Relaxed structures: Ru2IrSi3

One point defect at a time was put into Ru2IrSi3: Ru vacancy; Ir vacancy. The perfect cell has 24 atoms. Its lattice was held, and the atoms relaxed.

Ru2IrSi3 (P4/mmm), relaxed in PBEsol (our DFT code):
{"group": "P4/mmm", "cell": {"a": 2.95, "c": 8.7}, "sites": [["Ir", "1b", 0, 0, 0.5], ["Ru", "2g", 0, 0, 0.1669], ["Si", "1c", 0.5, 0.5, 0], ["Si", "2h", 0.5, 0.5, 0.3289]]}

Ru2IrSi3 (P4/mmm), relaxed in BEEF-vdW (VASP):
{"group": "P4/mmm", "cell": {"a": 2.979, "c": 8.786}, "sites": [["Ir", "1b", 0, 0, 0.5], ["Ru", "2g", 0, 0, 0.167], ["Si", "1c", 0.5, 0.5, 0], ["Si", "2h", 0.5, 0.5, 0.329]]}

A neutral Ru vacancy in Ru2IrSi3 (P4/mmm), 24-atom cell, relaxed in r2SCAN (our DFT code):
{"group": "I4mm", "cell": {"a": 5.914, "c": 17.396}, "sites": [["Ir", "2a", 0, 0, 0.2527], ["Ir", "2a", 0, 0, 0.7502], ["Ir", "4b", 0, 0.5, 0.2486], ["Ru", "2a", 0, 0, 0.0837], ["Ru", "2a", 0, 0, 0.5833], ["Ru", "2a", 0, 0, 0.9157], ["Ru", "4b", 0, 0.5, 0.0833], ["Ru", "4b", 0, 0.5, 0.4157], ["Si", "8c", 0.2374, 0.2374, 0.3411], ["Si", "8c", 0.2399, 0.2399, 0.4964], ["Si", "8c", 0.2497, 0.2497, 0.6631]]}

A neutral Ru vacancy in Ru2IrSi3 (P4/mmm), 24-atom cell, relaxed in PBEsol (our DFT code):
{"group": "I4mm", "cell": {"a": 5.9, "c": 17.4}, "sites": [["Ir", "2a", 0, 0, 0.2519], ["Ir", "2a", 0, 0, 0.7506], ["Ir", "4b", 0, 0.5, 0.2489], ["Ru", "2a", 0, 0, 0.0834], ["Ru", "2a", 0, 0, 0.5837], ["Ru", "2a", 0, 0, 0.9159], ["Ru", "4b", 0, 0.5, 0.0833], ["Ru", "4b", 0, 0.5, 0.4159], ["Si", "8c", 0.2382, 0.2382, 0.3409], ["Si", "8c", 0.24, 0.24, 0.4965], ["Si", "8c", 0.2499, 0.2499, 0.6631]]}

A neutral Ru vacancy in Ru2IrSi3 (P4/mmm), 24-atom cell, relaxed in BEEF-vdW (VASP):
{"group": "I4mm", "cell": {"a": 5.958, "c": 17.573}, "sites": [["Ir", "2a", 0, 0, 0.2532], ["Ir", "2a", 0, 0, 0.7502], ["Ir", "4b", 0, 0.5, 0.2483], ["Ru", "2a", 0, 0, 0.0837], ["Ru", "2a", 0, 0, 0.5832], ["Ru", "2a", 0, 0, 0.9157], ["Ru", "4b", 0, 0.5, 0.0833], ["Ru", "4b", 0, 0.5, 0.4157], ["Si", "8c", 0.2373, 0.2373, 0.3412], ["Si", "8c", 0.2397, 0.2397, 0.4963], ["Si", "8c", 0.2498, 0.2498, 0.6631]]}

A neutral Ir vacancy in Ru2IrSi3 (P4/mmm), 24-atom cell, relaxed in r2SCAN (our DFT code):
{"group": "I4/mmm", "cell": {"a": 5.914, "c": 17.396}, "sites": [["Ir", "2b", 0, 0, 0.5], ["Ir", "4c", 0, 0.5, 0], ["Ru", "4e", 0, 0, 0.1669], ["Ru", "4e", 0, 0, 0.3356], ["Ru", "8g", 0, 0.5, 0.1667], ["Si", "8f", 0.25, 0.25, 0.25], ["Si", "16m", 0.2393, 0.2393, 0.083]]}

A neutral Ir vacancy in Ru2IrSi3 (P4/mmm), 24-atom cell, relaxed in PBEsol (our DFT code):
{"group": "I4/mmm", "cell": {"a": 5.9, "c": 17.4}, "sites": [["Ir", "2b", 0, 0, 0.5], ["Ir", "4c", 0, 0.5, 0], ["Ru", "4e", 0, 0, 0.1671], ["Ru", "4e", 0, 0, 0.3356], ["Ru", "8g", 0, 0.5, "1/6"], ["Si", "8f", 0.25, 0.25, 0.25], ["Si", "16m", 0.2395, 0.2395, 0.0829]]}

A neutral Ir vacancy in Ru2IrSi3 (P4/mmm), 24-atom cell, relaxed in BEEF-vdW (VASP):
{"group": "I4/mmm", "cell": {"a": 5.958, "c": 17.573}, "sites": [["Ir", "2b", 0, 0, 0.5], ["Ir", "4c", 0, 0.5, 0], ["Ru", "4e", 0, 0, 0.1668], ["Ru", "4e", 0, 0, 0.3356], ["Ru", "8g", 0, 0.5, 0.1668], ["Si", "8f", 0.25, 0.25, 0.25], ["Si", "16m", 0.2393, 0.2393, 0.0828]]}
